Relaxed structures: Ga4B2N4AsP

In Ga4B2N4AsP, every Ga atom was replaced by Al or In. Each began in the structure of Ga4B2N4AsP, and the atoms and the lattice relaxed within its symmetry.

Ga4B2N4AsP (Cm), relaxed in r2SCAN:
{"group": "Cm", "cell": {"a": 5.717, "b": 9.347, "c": 5.716, "beta": 111.05}, "sites": [["As", "2a", 0.1509, 0.5, 0.849], ["B", "2a", 0.0272, 0.5, 0.4623], ["B", "2a", 0.0379, 0, 0.9726], ["Ga", "4b", 0.4801, 0.1837, 0.0188], ["Ga", "4b", 0.4846, 0.3214, 0.5165], ["N", "4b", 0.1122, 0.3495, 0.3875], ["N", "4b", 0.1125, 0.1491, 0.8878], ["P", "2a", 0.1552, 0, 0.345]]}

Ga4B2N4AsP (Cm), relaxed in r2SCAN+D3(BJ)-ATM:
{"group": "Cm", "cell": {"a": 5.703, "b": 9.325, "c": 5.702, "beta": 111.08}, "sites": [["As", "2a", 0.1508, 0.5, 0.8491], ["B", "2a", 0.0272, 0.5, 0.4624], ["B", "2a", 0.0379, 0, 0.9726], ["Ga", "4b", 0.4801, 0.1839, 0.0188], ["Ga", "4b", 0.4846, 0.3214, 0.5165], ["N", "4b", 0.1123, 0.3495, 0.3875], ["N", "4b", 0.1125, 0.1492, 0.8877], ["P", "2a", 0.1551, 0, 0.3451]]}

Al4B2N4AsP (Cm), relaxed in PBEsol:
{"group": "Cm", "cell": {"a": 5.656, "b": 9.183, "c": 5.655, "beta": 111.76}, "sites": [["Al", "4b", 0.4761, 0.1912, 0.0225], ["Al", "4b", 0.4811, 0.315, 0.5201], ["As", "2a", 0.1489, 0.5, 0.8514], ["B", "2a", 0.0297, 0.5, 0.46], ["B", "2a", 0.0404, 0, 0.9701], ["N", "4b", 0.1155, 0.1528, 0.8842], ["N", "4b", 0.1155, 0.3456, 0.3848], ["P", "2a", 0.1546, 0, 0.3454]]}

Al4B2N4AsP (Cm), relaxed in r2SCAN+D3(BJ)-ATM:
{"group": "Cm", "cell": {"a": 5.633, "b": 9.196, "c": 5.633, "beta": 111.53}, "sites": [["Al", "4b", 0.4766, 0.1902, 0.0221], ["Al", "4b", 0.4813, 0.3156, 0.5199], ["As", "2a", 0.1483, 0.5, 0.8519], ["B", "2a", 0.0291, 0.5, 0.4609], ["B", "2a", 0.0395, 0, 0.9707], ["N", "4b", 0.1159, 0.1539, 0.884], ["N", "4b", 0.1159, 0.3445, 0.3842], ["P", "2a", 0.1537, 0, 0.3463]]}

In4B2N4AsP (Cm), relaxed in PBEsol:
{"group": "Cm", "cell": {"a": 6.217, "b": 9.69, "c": 6.214, "beta": 112.68}, "sites": [["As", "2a", 0.1636, 0.5, 0.8368], ["B", "2a", 0.0281, 0.5, 0.4597], ["B", "2a", 0.0411, 0, 0.9714], ["In", "4b", 0.4795, 0.1794, 0.0195], ["In", "4b", 0.4836, 0.3256, 0.5171], ["N", "4b", 0.1056, 0.3603, 0.3944], ["N", "4b", 0.1061, 0.1386, 0.8938], ["P", "2a", 0.1676, 0, 0.3325]]}

In4B2N4AsP (Cm), relaxed in r2SCAN+D3(BJ)-ATM:
{"group": "Cm", "cell": {"a": 6.226, "b": 9.685, "c": 6.224, "beta": 112.62}, "sites": [["As", "2a", 0.1626, 0.5, 0.8376], ["B", "2a", 0.0286, 0.5, 0.4595], ["B", "2a", 0.0413, 0, 0.9708], ["In", "4b", 0.4793, 0.1795, 0.0197], ["In", "4b", 0.4834, 0.3255, 0.5173], ["N", "4b", 0.1061, 0.3602, 0.394], ["N", "4b", 0.1064, 0.1388, 0.8935], ["P", "2a", 0.1669, 0, 0.3332]]}

Al4B2N4AsP (Cm), held on the lattice of Ga4B2N4AsP, relaxed in r2SCAN:
{"group": "Cm", "cell": {"a": 5.717, "b": 9.347, "c": 5.716, "beta": 111.05}, "sites": [["Al", "4b", 0.4768, 0.1893, 0.022], ["Al", "4b", 0.4812, 0.316, 0.5199], ["As", "2a", 0.1491, 0.5, 0.8511], ["B", "2a", 0.0288, 0.5, 0.4608], ["B", "2a", 0.0396, 0, 0.9708], ["N", "4b", 0.1154, 0.3447, 0.3842], ["N", "4b", 0.1158, 0.1538, 0.8845], ["P", "2a", 0.154, 0, 0.346]]}

Al4B2N4AsP (Cm), held on the lattice of Ga4B2N4AsP, relaxed in PBEsol:
{"group": "Cm", "cell": {"a": 5.712, "b": 9.321, "c": 5.712, "beta": 111.19}, "sites": [["Al", "4b", 0.4763, 0.1904, 0.0224], ["Al", "4b", 0.481, 0.3153, 0.5202], ["As", "2a", 0.1497, 0.5, 0.8506], ["B", "2a", 0.0296, 0.5, 0.4599], ["B", "2a", 0.0405, 0, 0.9701], ["N", "4b", 0.1151, 0.3458, 0.3848], ["N", "4b", 0.1153, 0.1527, 0.8848], ["P", "2a", 0.1549, 0, 0.3451]]}

Al4B2N4AsP (Cm), held on the lattice of Ga4B2N4AsP, relaxed in r2SCAN+D3(BJ)-ATM:
{"group": "Cm", "cell": {"a": 5.703, "b": 9.325, "c": 5.702, "beta": 111.08}, "sites": [["Al", "4b", 0.4768, 0.1894, 0.022], ["Al", "4b", 0.4812, 0.3159, 0.5199], ["As", "2a", 0.149, 0.5, 0.8512], ["B", "2a", 0.0289, 0.5, 0.4608], ["B", "2a", 0.0396, 0, 0.9708], ["N", "4b", 0.1155, 0.3446, 0.3842], ["N", "4b", 0.1158, 0.1538, 0.8844], ["P", "2a", 0.154, 0, 0.346]]}
